Au3InSb2 (I4/mmm)

The starting structure is a calculated one from the Alexandria database (agm005690160).

Structure relaxed by r2SCAN in the program VASP. Also run on that structure: the hybrid HSE06 (VASP). Relaxed separately: PBEsol (VASP) and the machine-learned potential SevenNet-0.

Computing times, on virtual CPUs of a shared Intel Xeon server
Method | k-points | One run
r2SCAN (VASP) | 10×10×10 | not given
r2SCAN (GPAW) | 10×10×10 | 20 min on 8 CPUs
PBEsol (VASP) | 10×10×10 | not given
HSE06 (VASP) | 10×10×10 | not given
SevenNet-0 | n/a | under 1 s on 1 CPU
One run is the wall time to compute the 6-atom cell from scratch, at fixed geometry with those k-points, plus any analysis of its bands, orbitals and charges, which differs between methods. HSE06 (VASP) takes its exact exchange from every second k-point along each axis.

HSE06 tends to make a metal's bands too wide and its moments too large, so a GGA is often nearer to measurement. The density of states is a broadened average over interpolated bands, and can be 20% or more from the value at the Fermi level itself.

The crystal is tetragonal (I4/mmm). Its primitive cell in extended XYZ format, in Å:
6
Lattice="0 -3.9742 0 -3.9742 0 0 1.9871 -1.9871 -8.8103" pbc="T T T"
In -1.987 -1.987 0
Sb -1.987 -1.987 -6.07
Sb 0 -3.974 -2.74
Au 0 0 0
Au -1.987 -1.987 -3.024
Au 0 -3.974 -5.787

At 0 K, SevenNet-0 finds it unstable, with imaginary vibration at the zone centre (down to 39i cm⁻¹).

Property | r2SCAN | HSE06 | PBEsol | SevenNet-0
Formation energy (eV/atom) | −0.108 | n/a | −0.089 | −0.069
Volume per atom (Å³) | 23.19 | n/a | 22.53 | 23.84
Density of states within 0.4 eV of E_F (states/eV per atom) | 0.40 | 0.34 | 0.43 | n/a

It has no band gap in r2SCAN. It has none in HSE06 either.